Relaxed structures: Tl3AsS3

Hydrostatic pressure was applied to Tl3AsS3. The atoms and the lattice relaxed at each pressure.

Tl3AsS3 (R3m), at 2 GPa, relaxed in r2SCAN (VASP):
{"group": "R3m", "cell": {"a": 9.466, "c": 6.925}, "sites": [["As", "3a", 0, 0, 0.4488], ["S", "9b", 0.0866, 0.5433, 0.9733], ["Tl", "9b", 0.0775, 0.5387, 0.5355]]}

Tl3AsS3 (R3m), at 2 GPa, relaxed in rSCAN (VASP):
{"group": "R3m", "cell": {"a": 9.461, "c": 6.928}, "sites": [["As", "3a", 0, 0, 0.4485], ["S", "9b", 0.0865, 0.5433, 0.9729], ["Tl", "9b", 0.0774, 0.5387, 0.5359]]}

Tl3AsS3 (R3m), at 2 GPa, relaxed in PBE (CP2K):
{"group": "R3m", "cell": {"a": 9.6, "c": 6.955}, "sites": [["As", "3a", 0, 0, 0.4514], ["S", "9b", 0.0861, 0.543, 0.9742], ["Tl", "9b", 0.076, 0.538, 0.5336]]}

Tl3AsS3 (R3m), at 4 GPa, relaxed in r2SCAN (VASP):
{"group": "R3m", "cell": {"a": 9.303, "c": 6.812}, "sites": [["As", "3a", 0, 0, 0.4524], ["S", "9b", 0.0835, 0.5417, 0.9741], ["Tl", "9b", 0.0806, 0.5403, 0.5334]]}

Tl3AsS3 (R3m), at 4 GPa, relaxed in rSCAN (VASP):
{"group": "R3m", "cell": {"a": 9.297, "c": 6.816}, "sites": [["As", "3a", 0, 0, 0.4521], ["S", "9b", 0.0834, 0.5417, 0.9737], ["Tl", "9b", 0.0807, 0.5403, 0.5339]]}

Tl3AsS3 (R3m), at 4 GPa, relaxed in PBE (CP2K):
{"group": "R3m", "cell": {"a": 9.41, "c": 6.829}, "sites": [["As", "3a", 0, 0, 0.4558], ["S", "9b", 0.0825, 0.5413, 0.975], ["Tl", "9b", 0.0796, 0.5398, 0.5314]]}

Tl3AsS3 (R3m), at 6 GPa, relaxed in r2SCAN (VASP):
{"group": "R3m", "cell": {"a": 9.178, "c": 6.725}, "sites": [["As", "3a", 0, 0, 0.455], ["S", "9b", 0.0811, 0.5406, 0.9744], ["Tl", "9b", 0.0826, 0.5413, 0.5323]]}

Tl3AsS3 (R3m), at 6 GPa, relaxed in PBE (Quantum ESPRESSO):
{"group": "R3m", "cell": {"a": 9.22, "c": 6.749}, "sites": [["As", "3a", 0, 0, 0.4571], ["S", "9b", 0.0792, 0.5396, 0.974], ["Tl", "9b", 0.082, 0.541, 0.532]]}

Tl3AsS3 (R3m), at 6 GPa, relaxed in rSCAN (VASP):
{"group": "R3m", "cell": {"a": 9.171, "c": 6.727}, "sites": [["As", "3a", 0, 0, 0.4548], ["S", "9b", 0.081, 0.5405, 0.9741], ["Tl", "9b", 0.0826, 0.5413, 0.5327]]}
